Relaxed structures: CuO

Biaxial strain was applied to CuO in the (001) plane. Positive strain is tensile. The atoms and the rest of the lattice relaxed, so that the only stress is the imposed one.

CuO (P42/mmc), +0.5% biaxial strain in the (001) plane, relaxed in LDA (VASP):
{"group": "P4_2/mmc", "cell": {"a": 2.874, "c": 5.037}, "sites": [["Cu", "2c", 0, 0.5, 0], ["O", "2f", 0.5, 0.5, 0.25]]}

CuO (P42/mmc), +1% biaxial strain in the (001) plane, relaxed in LDA (VASP):
{"group": "P4_2/mmc", "cell": {"a": 2.888, "c": 5.018}, "sites": [["Cu", "2c", 0, 0.5, 0], ["O", "2f", 0.5, 0.5, 0.25]]}

CuO (P42/mmc), +1.5% biaxial strain in the (001) plane, relaxed in LDA (VASP):
{"group": "P4_2/mmc", "cell": {"a": 2.903, "c": 4.998}, "sites": [["Cu", "2c", 0, 0.5, 0], ["O", "2f", 0.5, 0.5, 0.25]]}

CuO (P42/mmc), +1.5% biaxial strain in the (001) plane, other dimensions held, relaxed in LDA (VASP):
{"group": "P4_2/mmc", "cell": {"a": 2.903, "c": 5.057}, "sites": [["Cu", "2c", 0, 0.5, 0], ["O", "2f", 0.5, 0.5, 0.25]]}
